Mo5S6Se4 (Cm)

The starting structure is that of MoS2 (R3m), with 2/5 of the S replaced by Se in one ordered arrangement.

Structure relaxed by r2SCAN+D3(BJ) in our DFT code. Also run on that structure: the hybrid HSE06+D3(BJ) (our DFT code). Relaxed separately: rVV10 (our DFT code).

Computing times, on virtual CPUs of a shared AMD EPYC server
Method | k-points | One run
r2SCAN+D3(BJ) (our DFT code) | 7×7×7 | 2.3 min on 4 CPUs
r2SCAN+D3(BJ) (VASP) | 7×7×7 | not given
rVV10 (our DFT code) | 7×7×7 | 2.9 min on 2 CPUs
r2SCAN+D3(BJ)-ATM (our DFT code) | 7×7×7 | 3.3 min on 4 CPUs
HSE06+D3(BJ) (our DFT code) | 5×5×5 | 2 min on 8 CPUs
HISS (our DFT code) | 5×5×5 | 2.6 min on 8 CPUs
One run is the wall time to compute the 15-atom cell from scratch, at fixed geometry with those k-points, plus any analysis of its bands, orbitals and charges, which differs between methods. Semilocal runs correct the energies, forces and stresses of HSE06+D3(BJ) (our DFT code) and HISS (our DFT code) for a coarse k-mesh, and a single run's time leaves them out.

The formation energy's elemental references include the S8 molecule. The HSE06+D3(BJ) k-mesh is coarse, which can put its gap about 0.05 eV off.

data_Mo5S6Se4
_symmetry_space_group_name_H-M 'Cm'
_symmetry_Int_Tables_number 8
_cell_length_a 12.788
_cell_length_b 3.224
_cell_length_c 14.446
_cell_angle_alpha 90
_cell_angle_beta 107.36
_cell_angle_gamma 90
loop_
_atom_site_label
_atom_site_fract_x
_atom_site_fract_y
_atom_site_fract_z
S1 0.1794 0 0.1174
S2 0.9531 0 0.154
S3 0.7802 0 0.3129
S4 0.554 0 0.3496
S5 0.1558 0 0.5458
S6 0.5767 0 0.9212
Se1 0.3929 0 0.5113
Se2 0.9897 0 0.7176
Se3 0.7421 0 0.7487
Se4 0.3397 0 0.9551
Mo1 0.9984 0 0.0044
Mo2 0.5995 0 0.2004
Mo3 0.2006 0 0.396
Mo4 0.8006 0 0.5963
Mo5 0.3992 0 0.803

Band gap (eV): r2SCAN+D3(BJ) gives 0.99, HSE06+D3(BJ) gives 1.41, rVV10 gives 0.80
Formation energy (eV/atom): r2SCAN+D3(BJ) gives −0.937, rVV10 gives −0.817
Volume per atom (Å³): r2SCAN+D3(BJ) gives 18.95, rVV10 gives 19.65
Bulk modulus (GPa): rVV10 gives 53

In r2SCAN+D3(BJ) the gap is indirect; the valence edge is mainly Mo d.

A sample of this composition has been made, with a cell that fits P63/mmc (Nguyen et al., 2018).

At 0 K, the machine-learned potential PET-MAD-S 1.6+D3(BJ) finds no imaginary vibration in a supercell of 30 atoms.